Relaxed structures: Mg2SiO4

Hydrostatic pressure was applied to Mg2SiO4. The atoms and the lattice relaxed at each pressure.

Mg2SiO4 (Cmc21), relaxed in LDA (GPAW):
{"group": "Cmc2_1", "cell": {"a": 2.748, "b": 9.307, "c": 9.307}, "sites": [["Mg", "4a", 0, 0.11, 0.0006], ["Mg", "4a", 0, 0.3618, 0.8315], ["O", "4a", 0, 0.0057, 0.7472], ["O", "4a", 0, 0.2493, 0.6388], ["O", "4a", 0, 0.2939, 0.3593], ["O", "4a", 0, 0.4556, 0.0215], ["Si", "4a", 0, 0.3729, 0.1859]]}

Mg2SiO4 (Cmc21), relaxed in MS1 (VASP):
{"group": "Cmc2_1", "cell": {"a": 2.774, "b": 9.41, "c": 9.388}, "sites": [["Mg", "4a", 0, 0.1085, 0.999], ["Mg", "4a", 0, 0.361, 0.8313], ["O", "4a", 0, 0.0058, 0.7478], ["O", "4a", 0, 0.2475, 0.6396], ["O", "4a", 0, 0.2946, 0.3586], ["O", "4a", 0, 0.4552, 0.0225], ["Si", "4a", 0, 0.3732, 0.1859]]}

Mg2SiO4 (Cmc21), relaxed in PBE0 (our DFT code):
{"group": "Cmc2_1", "cell": {"a": 2.76, "b": 9.376, "c": 9.354}, "sites": [["Mg", "4a", 0, 0.1086, 0.9996], ["Mg", "4a", 0, 0.361, 0.8312], ["O", "4a", 0, 0.0063, 0.7473], ["O", "4a", 0, 0.247, 0.6395], ["O", "4a", 0, 0.2949, 0.3582], ["O", "4a", 0, 0.4549, 0.0228], ["Si", "4a", 0, 0.3732, 0.1861]]}

Mg2SiO4 (Cmc21), relaxed in BLYP (SIESTA):
{"group": "Cmc2_1", "cell": {"a": 2.843, "b": 9.635, "c": 9.519}, "sites": [["Mg", "4a", 0, 0.1048, 0.9979], ["Mg", "4a", 0, 0.3587, 0.8309], ["O", "4a", 0, 0.0047, 0.7484], ["O", "4a", 0, 0.2465, 0.6398], ["O", "4a", 0, 0.2959, 0.3593], ["O", "4a", 0, 0.4547, 0.0224], ["Si", "4a", 0, 0.3734, 0.1859]]}

Mg2SiO4 (Cmc21), at 5 GPa, relaxed in r2SCAN (our DFT code):
{"group": "Cmc2_1", "cell": {"a": 2.743, "b": 9.287, "c": 9.296}, "sites": [["Mg", "4a", 0, 0.1104, 0.0018], ["Mg", "4a", 0, 0.3619, 0.8313], ["O", "4a", 0, 0.0058, 0.7466], ["O", "4a", 0, 0.2492, 0.6386], ["O", "4a", 0, 0.2943, 0.3586], ["O", "4a", 0, 0.4547, 0.0219], ["Si", "4a", 0, 0.3729, 0.1859]]}

Mg2SiO4 (Cmc21), at 5 GPa, relaxed in PBEsol (our DFT code):
{"group": "Cmc2_1", "cell": {"a": 2.75, "b": 9.31, "c": 9.305}, "sites": [["Mg", "4a", 0, 0.1102, 0.0022], ["Mg", "4a", 0, 0.3617, 0.8313], ["O", "4a", 0, 0.0055, 0.7464], ["O", "4a", 0, 0.2495, 0.6384], ["O", "4a", 0, 0.2946, 0.3589], ["O", "4a", 0, 0.4547, 0.0216], ["Si", "4a", 0, 0.3729, 0.1859]]}

Mg2SiO4 (Cmc21), at 5 GPa, relaxed in MS1 (VASP):
{"group": "Cmc2_1", "cell": {"a": 2.751, "b": 9.315, "c": 9.318}, "sites": [["Mg", "4a", 0, 0.1101, 0.0011], ["Mg", "4a", 0, 0.3617, 0.8314], ["O", "4a", 0, 0.0055, 0.7469], ["O", "4a", 0, 0.2492, 0.6388], ["O", "4a", 0, 0.2943, 0.3589], ["O", "4a", 0, 0.4551, 0.0219], ["Si", "4a", 0, 0.373, 0.1858]]}

Mg2SiO4 (Cmc21), at 5 GPa, relaxed in HSE06 (our DFT code):
{"group": "Cmc2_1", "cell": {"a": 2.738, "b": 9.284, "c": 9.286}, "sites": [["Mg", "4a", 0, 0.11, 0.0014], ["Mg", "4a", 0, 0.3616, 0.8313], ["O", "4a", 0, 0.006, 0.7466], ["O", "4a", 0, 0.2485, 0.6388], ["O", "4a", 0, 0.2946, 0.3585], ["O", "4a", 0, 0.4548, 0.0221], ["Si", "4a", 0, 0.373, 0.186]]}

Mg2SiO4 (Cmc21), at 5 GPa, relaxed in PBE0 (our DFT code):
{"group": "Cmc2_1", "cell": {"a": 2.738, "b": 9.285, "c": 9.286}, "sites": [["Mg", "4a", 0, 0.11, 0.0015], ["Mg", "4a", 0, 0.3616, 0.8313], ["O", "4a", 0, 0.006, 0.7466], ["O", "4a", 0, 0.2486, 0.6387], ["O", "4a", 0, 0.2946, 0.3585], ["O", "4a", 0, 0.4548, 0.0221], ["Si", "4a", 0, 0.373, 0.186]]}

Mg2SiO4 (Cmc21), at 10 GPa, relaxed in r2SCAN (our DFT code):
{"group": "Cmc2_1", "cell": {"a": 2.724, "b": 9.209, "c": 9.234}, "sites": [["Mg", "4a", 0, 0.1113, 0.003], ["Mg", "4a", 0, 0.3623, 0.8313], ["O", "4a", 0, 0.0055, 0.7461], ["O", "4a", 0, 0.2503, 0.6381], ["O", "4a", 0, 0.2941, 0.359], ["O", "4a", 0, 0.4546, 0.0214], ["Si", "4a", 0, 0.3727, 0.1858]]}

Mg2SiO4 (Cmc21), at 10 GPa, relaxed in PBEsol (our DFT code):
{"group": "Cmc2_1", "cell": {"a": 2.73, "b": 9.228, "c": 9.24}, "sites": [["Mg", "4a", 0, 0.1111, 0.0031], ["Mg", "4a", 0, 0.3622, 0.8313], ["O", "4a", 0, 0.0053, 0.7461], ["O", "4a", 0, 0.2507, 0.6378], ["O", "4a", 0, 0.2943, 0.3593], ["O", "4a", 0, 0.4547, 0.0211], ["Si", "4a", 0, 0.3728, 0.1858]]}

Mg2SiO4 (Cmc21), at 10 GPa, relaxed in MS1 (VASP):
{"group": "Cmc2_1", "cell": {"a": 2.732, "b": 9.235, "c": 9.255}, "sites": [["Mg", "4a", 0, 0.1111, 0.0024], ["Mg", "4a", 0, 0.3621, 0.8314], ["O", "4a", 0, 0.0052, 0.7464], ["O", "4a", 0, 0.2504, 0.6383], ["O", "4a", 0, 0.2941, 0.3592], ["O", "4a", 0, 0.455, 0.0213], ["Si", "4a", 0, 0.3729, 0.1858]]}

Mg2SiO4 (Cmc21), at 10 GPa, relaxed in HSE06 (our DFT code):
{"group": "Cmc2_1", "cell": {"a": 2.719, "b": 9.206, "c": 9.224}, "sites": [["Mg", "4a", 0, 0.111, 0.0026], ["Mg", "4a", 0, 0.3621, 0.8313], ["O", "4a", 0, 0.0057, 0.7462], ["O", "4a", 0, 0.2498, 0.6382], ["O", "4a", 0, 0.2943, 0.3589], ["O", "4a", 0, 0.4547, 0.0215], ["Si", "4a", 0, 0.3729, 0.1859]]}

Mg2SiO4 (Cmc21), at 10 GPa, relaxed in PBE0 (our DFT code):
{"group": "Cmc2_1", "cell": {"a": 2.719, "b": 9.206, "c": 9.224}, "sites": [["Mg", "4a", 0, 0.111, 0.0027], ["Mg", "4a", 0, 0.3621, 0.8314], ["O", "4a", 0, 0.0057, 0.7462], ["O", "4a", 0, 0.2498, 0.6382], ["O", "4a", 0, 0.2943, 0.3588], ["O", "4a", 0, 0.4547, 0.0216], ["Si", "4a", 0, 0.3729, 0.1859]]}

Mg2SiO4 (Cmc21), at 15 GPa, relaxed in r2SCAN (our DFT code):
{"group": "Cmc2_1", "cell": {"a": 2.706, "b": 9.14, "c": 9.177}, "sites": [["Mg", "4a", 0, 0.112, 0.0037], ["Mg", "4a", 0, 0.3626, 0.8313], ["O", "4a", 0, 0.0052, 0.7459], ["O", "4a", 0, 0.2513, 0.6377], ["O", "4a", 0, 0.2939, 0.3594], ["O", "4a", 0, 0.4545, 0.0209], ["Si", "4a", 0, 0.3726, 0.1858]]}

Mg2SiO4 (Cmc21), at 15 GPa, relaxed in PBEsol (our DFT code):
{"group": "Cmc2_1", "cell": {"a": 2.711, "b": 9.156, "c": 9.181}, "sites": [["Mg", "4a", 0, 0.1118, 0.0039], ["Mg", "4a", 0, 0.3625, 0.8313], ["O", "4a", 0, 0.005, 0.7459], ["O", "4a", 0, 0.2517, 0.6375], ["O", "4a", 0, 0.2941, 0.3597], ["O", "4a", 0, 0.4546, 0.0206], ["Si", "4a", 0, 0.3726, 0.1858]]}

Mg2SiO4 (Cmc21), at 15 GPa, relaxed in MS1 (VASP):
{"group": "Cmc2_1", "cell": {"a": 2.714, "b": 9.164, "c": 9.197}, "sites": [["Mg", "4a", 0, 0.1119, 0.0033], ["Mg", "4a", 0, 0.3625, 0.8314], ["O", "4a", 0, 0.005, 0.7461], ["O", "4a", 0, 0.2514, 0.6379], ["O", "4a", 0, 0.2939, 0.3595], ["O", "4a", 0, 0.4549, 0.0209], ["Si", "4a", 0, 0.3728, 0.1857]]}

Mg2SiO4 (Cmc21), at 15 GPa, relaxed in HSE06 (our DFT code):
{"group": "Cmc2_1", "cell": {"a": 2.702, "b": 9.136, "c": 9.167}, "sites": [["Mg", "4a", 0, 0.1117, 0.0035], ["Mg", "4a", 0, 0.3624, 0.8313], ["O", "4a", 0, 0.0054, 0.7459], ["O", "4a", 0, 0.2508, 0.6378], ["O", "4a", 0, 0.2942, 0.3592], ["O", "4a", 0, 0.4546, 0.0211], ["Si", "4a", 0, 0.3728, 0.1859]]}

Mg2SiO4 (Cmc21), at 15 GPa, relaxed in PBE0 (our DFT code):
{"group": "Cmc2_1", "cell": {"a": 2.702, "b": 9.137, "c": 9.167}, "sites": [["Mg", "4a", 0, 0.1117, 0.0035], ["Mg", "4a", 0, 0.3624, 0.8313], ["O", "4a", 0, 0.0054, 0.7459], ["O", "4a", 0, 0.2508, 0.6378], ["O", "4a", 0, 0.2942, 0.3592], ["O", "4a", 0, 0.4546, 0.0211], ["Si", "4a", 0, 0.3727, 0.1859]]}

Mg2SiO4 (Cmc21), at 20 GPa, relaxed in r2SCAN (our DFT code):
{"group": "Cmc2_1", "cell": {"a": 2.691, "b": 9.077, "c": 9.124}, "sites": [["Mg", "4a", 0, 0.1125, 0.0042], ["Mg", "4a", 0, 0.3629, 0.8312], ["O", "4a", 0, 0.005, 0.7458], ["O", "4a", 0, 0.2521, 0.6374], ["O", "4a", 0, 0.2938, 0.3598], ["O", "4a", 0, 0.4545, 0.0205], ["Si", "4a", 0, 0.3725, 0.1858]]}

Mg2SiO4 (Cmc21), at 20 GPa, relaxed in PBEsol (our DFT code):
{"group": "Cmc2_1", "cell": {"a": 2.695, "b": 9.09, "c": 9.126}, "sites": [["Mg", "4a", 0, 0.1123, 0.0045], ["Mg", "4a", 0, 0.3627, 0.8312], ["O", "4a", 0, 0.0047, 0.7457], ["O", "4a", 0, 0.2525, 0.6371], ["O", "4a", 0, 0.294, 0.3601], ["O", "4a", 0, 0.4545, 0.0202], ["Si", "4a", 0, 0.3725, 0.1858]]}

Mg2SiO4 (Cmc21), at 20 GPa, relaxed in LDA (GPAW):
{"group": "Cmc2_1", "cell": {"a": 2.677, "b": 9.017, "c": 9.071}, "sites": [["Mg", "4a", 0, 0.1129, 0.0043], ["Mg", "4a", 0, 0.3631, 0.8313], ["O", "4a", 0, 0.0044, 0.7459], ["O", "4a", 0, 0.2534, 0.6371], ["O", "4a", 0, 0.2932, 0.3609], ["O", "4a", 0, 0.4552, 0.0195], ["Si", "4a", 0, 0.3724, 0.1857]]}

Mg2SiO4 (Cmc21), at 20 GPa, relaxed in MS1 (VASP):
{"group": "Cmc2_1", "cell": {"a": 2.697, "b": 9.1, "c": 9.144}, "sites": [["Mg", "4a", 0, 0.1124, 0.0039], ["Mg", "4a", 0, 0.3628, 0.8313], ["O", "4a", 0, 0.0048, 0.7459], ["O", "4a", 0, 0.2522, 0.6375], ["O", "4a", 0, 0.2938, 0.3599], ["O", "4a", 0, 0.4548, 0.0205], ["Si", "4a", 0, 0.3726, 0.1857]]}

Mg2SiO4 (Cmc21), at 20 GPa, relaxed in HSE06 (our DFT code):
{"group": "Cmc2_1", "cell": {"a": 2.686, "b": 9.073, "c": 9.115}, "sites": [["Mg", "4a", 0, 0.1123, 0.0041], ["Mg", "4a", 0, 0.3627, 0.8313], ["O", "4a", 0, 0.0052, 0.7457], ["O", "4a", 0, 0.2516, 0.6375], ["O", "4a", 0, 0.294, 0.3596], ["O", "4a", 0, 0.4545, 0.0207], ["Si", "4a", 0, 0.3726, 0.1859]]}

Mg2SiO4 (Cmc21), at 20 GPa, relaxed in PBE0 (our DFT code):
{"group": "Cmc2_1", "cell": {"a": 2.686, "b": 9.074, "c": 9.114}, "sites": [["Mg", "4a", 0, 0.1123, 0.0041], ["Mg", "4a", 0, 0.3627, 0.8313], ["O", "4a", 0, 0.0052, 0.7457], ["O", "4a", 0, 0.2516, 0.6375], ["O", "4a", 0, 0.294, 0.3596], ["O", "4a", 0, 0.4545, 0.0207], ["Si", "4a", 0, 0.3726, 0.1859]]}

Mg2SiO4 (Cmc21), at 20 GPa, relaxed in BLYP (SIESTA):
{"group": "Cmc2_1", "cell": {"a": 2.749, "b": 9.26, "c": 9.239}, "sites": [["Mg", "4a", 0, 0.1104, 0.0035], ["Mg", "4a", 0, 0.3616, 0.8313], ["O", "4a", 0, 0.0042, 0.7467], ["O", "4a", 0, 0.2521, 0.6371], ["O", "4a", 0, 0.2941, 0.3604], ["O", "4a", 0, 0.4547, 0.0203], ["Si", "4a", 0, 0.3726, 0.1856]]}
